Relaxed structures: BeZn2

Biaxial strain was applied to BeZn2 in the (100) plane. Positive strain is tensile. Indices refer to the conventional cell of the ordered crystal (Amm2). The atoms and the rest of the lattice relaxed, so that the only stress is the imposed one.

BeZn2 (Amm2), -1% biaxial strain in the (100) plane, relaxed in PBE (VASP):
{"group": "Amm2", "cell": {"a": 4.074, "b": 2.64, "c": 13.935}, "sites": [["Be", "2b", 0.5, 0, 0.2304], ["Be", "2b", 0.5, 0, 0.8776], ["Zn", "2a", 0, 0, 0.3342], ["Zn", "2a", 0, 0, 0.6727], ["Zn", "2a", 0, 0, 0.9938], ["Zn", "2b", 0.5, 0, 0.558]]}

BeZn2 (Amm2), -0.5% biaxial strain in the (100) plane, relaxed in PBE (VASP):
{"group": "Amm2", "cell": {"a": 4.056, "b": 2.654, "c": 14.006}, "sites": [["Be", "2b", 0.5, 0, 0.1228], ["Be", "2b", 0.5, 0, 0.7695], ["Zn", "2a", 0, 0, 0.0066], ["Zn", "2a", 0, 0, 0.3269], ["Zn", "2a", 0, 0, 0.6657], ["Zn", "2b", 0.5, 0, 0.4418]]}

BeZn2 (Amm2), +0.5% biaxial strain in the (100) plane, relaxed in PBE (VASP):
{"group": "Amm2", "cell": {"a": 4.031, "b": 2.68, "c": 14.146}, "sites": [["Be", "2b", 0.5, 0, 0.2307], ["Be", "2b", 0.5, 0, 0.8765], ["Zn", "2a", 0, 0, 0.3344], ["Zn", "2a", 0, 0, 0.6738], ["Zn", "2a", 0, 0, 0.9927], ["Zn", "2b", 0.5, 0, 0.5586]]}

BeZn2 (Amm2), +1% biaxial strain in the (100) plane, relaxed in PBE (VASP):
{"group": "Amm2", "cell": {"a": 4.018, "b": 2.694, "c": 14.217}, "sites": [["Be", "2b", 0.5, 0, 0.2308], ["Be", "2b", 0.5, 0, 0.8759], ["Zn", "2a", 0, 0, 0.3345], ["Zn", "2a", 0, 0, 0.6743], ["Zn", "2a", 0, 0, 0.9924], ["Zn", "2b", 0.5, 0, 0.5589]]}

BeZn2 (Amm2), +1% biaxial strain in the (100) plane, other dimensions held, relaxed in PBE (VASP):
{"group": "Amm2", "cell": {"a": 4.043, "b": 2.694, "c": 14.217}, "sites": [["Be", "2b", 0.5, 0, 0.2309], ["Be", "2b", 0.5, 0, 0.8759], ["Zn", "2a", 0, 0, 0.3345], ["Zn", "2a", 0, 0, 0.674], ["Zn", "2a", 0, 0, 0.9926], ["Zn", "2b", 0.5, 0, 0.5587]]}
